TiMo2RuC2 (Imm2)

This crystal was derived from TiMo2RuN2 (Imm2; itself made from Ti2N by substitution) by replacing N by C.

How was it computed?
We optimised the atoms and lattice with plane-wave r2SCAN in VASP, keeping the symmetry. For comparison we relaxed it with the machine-learned potential PET-OMAD-S.

Computing times, on virtual CPUs of a shared server
Method | k-points | One run
r2SCAN (VASP) | 12×12×12 | 2.5 min on 8 CPUs
LAK (VASP) | 12×12×12 | 4.9 min on 4 CPUs
PET-OMAD-S | n/a | under 1 s on 1 CPU
One run is the wall time to compute the 6-atom cell from scratch, at fixed geometry with those k-points, plus any analysis of its bands, orbitals and charges, which differs between methods.

The density of states is a broadened average over interpolated bands, and can be 20% or more from the value at the Fermi level itself. The formation energy's elemental references include diamond-cubic C. The k-mesh alone can make changes of about 3% in the density of states, so its trend here is hardly resolved.

Where are the atoms?
{"space_group": "Imm2 (No. 44)", "abc_angstrom": [4.236, 4.265, 8.058], "angles": [90, 90, 90], "sites": [["C", "2b", 0, 0.5, 0.251], ["C", "2a", 0, 0, 0.003], ["Ti", "2a", 0, 0, 0.7444], ["Mo", "2a", 0, 0, 0.2563], ["Mo", "2b", 0.5, 0, 0.4937], ["Ru", "2b", 0.5, 0, 0.0017]]}

What does the calculation predict?
Property | r2SCAN | PET-OMAD-S
Formation energy (eV/atom) | −0.222 | −0.196
Volume per atom (Å³) | 12.13 | 11.93
Bulk modulus (GPa) | n/a | 229
Density of states within 0.4 eV of E_F (states/eV per atom) | 0.52 | n/a

It has no band gap in r2SCAN, and the states at the Fermi level are mainly Mo d, Ru d and Ti d.

What is known of its stability?
At 0 K, PET-OMAD-S finds no imaginary vibration in a supercell of 48 atoms.